Relaxed structures: ZnTe

In ZnTe, a fraction x of the Te atoms was replaced by Se. Every composition used one cell of 8 atoms with 4 of these sites, and the atoms and the lattice relaxed.

ZnTe (P4/nmm), relaxed in r2SCAN+rVV10 (our DFT code):
{"group": "P4/nmm", "origin": 2, "cell": {"a": 4.242, "c": 6.124}, "sites": [["Te", "2c", 0.25, 0.25, 0.7287], ["Zn", "2a", 0.25, 0.75, 0]]}

ZnTe (P4/nmm), relaxed in r2SCAN+rVV10+SOC (our DFT code):
{"group": "P4/nmm", "origin": 2, "cell": {"a": 4.243, "c": 6.125}, "sites": [["Te", "2c", 0.25, 0.25, 0.7286], ["Zn", "2a", 0.25, 0.75, 0]]}

ZnTe (P4/nmm), relaxed in optB88-vdW (CP2K):
{"group": "P4/nmm", "origin": 2, "cell": {"a": 4.347, "c": 6.174}, "sites": [["Te", "2c", 0.25, 0.25, 0.7257], ["Zn", "2a", 0.25, 0.75, 0]]}

Zn4Te3Se (I4mm), relaxed in rVV10 (our DFT code):
{"group": "I4mm", "cell": {"a": 6.052, "c": 11.813}, "sites": [["Se", "2a", 0, 0, 0.8785], ["Te", "2a", 0, 0, 0.3959], ["Te", "4b", 0, 0.5, 0.108], ["Zn", "8c", 0.2467, 0.2467, 0.7524]]}

Zn4Te3Se (I4mm), relaxed in r2SCAN+rVV10+SOC (our DFT code):
{"group": "I4mm", "cell": {"a": 5.929, "c": 12.024}, "sites": [["Se", "2a", 0, 0, 0.8726], ["Te", "2a", 0, 0, 0.3911], ["Te", "4b", 0, 0.5, 0.1132], ["Zn", "8c", 0.2469, 0.2469, 0.7525]]}

Zn2TeSe (P4mm), relaxed in r2SCAN+rVV10 (our DFT code):
{"group": "P4mm", "cell": {"a": 4.155, "c": 5.748}, "sites": [["Se", "1b", 0.5, 0.5, 0.2614], ["Te", "1a", 0, 0, 0.7182], ["Zn", "2c", 0, 0.5, 0.0102]]}

Zn2TeSe (P4mm), relaxed in rVV10 (our DFT code):
{"group": "P4mm", "cell": {"a": 4.24, "c": 5.68}, "sites": [["Se", "1b", 0.5, 0.5, 0.2714], ["Te", "1a", 0, 0, 0.709], ["Zn", "2c", 0, 0.5, 0.0098]]}

Zn2TeSe (P4mm), relaxed in r2SCAN+rVV10+SOC (our DFT code):
{"group": "P4mm", "cell": {"a": 4.155, "c": 5.749}, "sites": [["Se", "1b", 0.5, 0.5, 0.2615], ["Te", "1a", 0, 0, 0.7181], ["Zn", "2c", 0, 0.5, 0.0102]]}

Zn2TeSe (P4mm), relaxed in optB88-vdW (CP2K):
{"group": "P4mm", "cell": {"a": 4.249, "c": 5.779}, "sites": [["Se", "1b", 0.5, 0.5, 0.2658], ["Te", "1a", 0, 0, 0.7144], ["Zn", "2c", 0, 0.5, 0.0099]]}

Zn4TeSe3 (I4mm), relaxed in rVV10 (our DFT code):
{"group": "I4mm", "cell": {"a": 5.916, "c": 11.19}, "sites": [["Se", "2a", 0, 0, 0.6193], ["Se", "4b", 0, 0.5, 0.3863], ["Te", "2a", 0, 0, 0.0985], ["Zn", "8c", 0.2482, 0.2482, 0.7524]]}

Zn4TeSe3 (I4mm), relaxed in r2SCAN+rVV10+SOC (our DFT code):
{"group": "I4mm", "cell": {"a": 5.801, "c": 11.321}, "sites": [["Se", "2a", 0, 0, 0.6245], ["Se", "4b", 0, 0.5, 0.3813], ["Te", "2a", 0, 0, 0.1028], ["Zn", "8c", 0.2483, 0.2483, 0.7525]]}

ZnSe (P4/nmm), relaxed in r2SCAN+rVV10 (our DFT code):
{"group": "P4/nmm", "origin": 2, "cell": {"a": 4.071, "c": 5.374}, "sites": [["Se", "2c", 0.25, 0.25, 0.7289], ["Zn", "2a", 0.25, 0.75, 0]]}

ZnSe (P4/nmm), relaxed in rVV10 (our DFT code):
{"group": "P4/nmm", "origin": 2, "cell": {"a": 4.147, "c": 5.359}, "sites": [["Se", "2c", 0.25, 0.25, 0.7208], ["Zn", "2a", 0.25, 0.75, 0]]}

ZnSe (P4/nmm), relaxed in r2SCAN+rVV10+SOC (our DFT code):
{"group": "P4/nmm", "origin": 2, "cell": {"a": 4.07, "c": 5.375}, "sites": [["Se", "2c", 0.25, 0.25, 0.7289], ["Zn", "2a", 0.25, 0.75, 0]]}
